Relaxed structures: Sc5SbBi4

In Sc5SbBi4, every Sb atom was replaced by P or As. Each began in the structure of Sc5SbBi4, and the atoms and the lattice relaxed within its symmetry.

Sc5SbBi4 (Immm), relaxed in PBEsol (VASP):
{"group": "Immm", "cell": {"a": 4.18, "b": 5.914, "c": 20.929}, "sites": [["Bi", "4j", 0, 0.5, 0.1986], ["Bi", "4j", 0, 0.5, 0.3998], ["Sb", "2d", 0, 0.5, 0], ["Sc", "2a", 0, 0, 0], ["Sc", "4i", 0, 0, 0.2007], ["Sc", "4i", 0, 0, 0.4031]]}

Sc5PBi4 (Immm), relaxed in PBEsol (VASP):
{"group": "Immm", "cell": {"a": 4.03, "b": 5.836, "c": 20.835}, "sites": [["Bi", "4j", 0, 0.5, 0.1926], ["Bi", "4j", 0, 0.5, 0.3989], ["P", "2d", 0, 0.5, 0], ["Sc", "2a", 0, 0, 0], ["Sc", "4i", 0, 0, 0.2037], ["Sc", "4i", 0, 0, 0.4161]]}

Sc5AsBi4 (Immm), relaxed in PBEsol (VASP):
{"group": "Immm", "cell": {"a": 4.087, "b": 5.857, "c": 20.807}, "sites": [["As", "2d", 0, 0.5, 0], ["Bi", "4j", 0, 0.5, 0.1944], ["Bi", "4j", 0, 0.5, 0.3993], ["Sc", "2a", 0, 0, 0], ["Sc", "4i", 0, 0, 0.2028], ["Sc", "4i", 0, 0, 0.4121]]}

Sc5AsBi4 (Immm), held on the lattice of Sc5SbBi4, relaxed in r2SCAN (VASP):
{"group": "Immm", "cell": {"a": 4.233, "b": 5.989, "c": 21.195}, "sites": [["As", "2d", 0, 0.5, 0], ["Bi", "4j", 0, 0.5, 0.1952], ["Bi", "4j", 0, 0.5, 0.4], ["Sc", "2a", 0, 0, 0], ["Sc", "4i", 0, 0, 0.2023], ["Sc", "4i", 0, 0, 0.4114]]}

Sc5AsBi4 (Immm), held on the lattice of Sc5SbBi4, relaxed in PBEsol (VASP):
{"group": "Immm", "cell": {"a": 4.18, "b": 5.914, "c": 20.929}, "sites": [["As", "2d", 0, 0.5, 0], ["Bi", "4j", 0, 0.5, 0.1947], ["Bi", "4j", 0, 0.5, 0.3995], ["Sc", "2a", 0, 0, 0], ["Sc", "4i", 0, 0, 0.2026], ["Sc", "4i", 0, 0, 0.4122]]}
